Relaxed structures: InSb

In InSb, a fraction x of the Sb atoms was replaced by Bi. Every composition used one cell of 8 atoms with 4 of these sites, and the atoms and the lattice relaxed.

In4BiSb3 (P-43m), relaxed in LDA (VASP):
{"group": "P-43m", "cell": {"a": 6.51}, "sites": [["Bi", "1b", 0.5, 0.5, 0.5], ["In", "4e", 0.2465, 0.2465, 0.7535], ["Sb", "3d", 0, 0, 0.5]]}

In4BiSb3 (P-43m), relaxed in HSE06 (our DFT code):
{"group": "P-43m", "cell": {"a": 6.597}, "sites": [["Bi", "1b", 0.5, 0.5, 0.5], ["In", "4e", 0.2468, 0.2468, 0.7532], ["Sb", "3d", 0, 0, 0.5]]}

In2BiSb (P-4m2), relaxed in HISS (our DFT code):
{"group": "P-4m2", "cell": {"a": 4.662, "c": 6.606}, "sites": [["Bi", "1b", 0.5, 0.5, 0], ["In", "2g", 0, 0.5, 0.2565], ["Sb", "1d", 0, 0, 0.5]]}

InBi (F-43m), relaxed in LDA (VASP):
{"group": "F-43m", "cell": {"a": 6.665}, "sites": [["Bi", "4d", 0.25, 0.25, 0.75], ["In", "4a", 0, 0, 0]]}

InBi (F-43m), relaxed in HISS (our DFT code):
{"group": "F-43m", "cell": {"a": 6.695}, "sites": [["Bi", "4d", 0.25, 0.25, 0.75], ["In", "4a", 0, 0, 0]]}

InBi (F-43m), relaxed in HSE06 (our DFT code):
{"group": "F-43m", "cell": {"a": 6.746}, "sites": [["Bi", "4d", 0.25, 0.25, 0.75], ["In", "4a", 0, 0, 0]]}
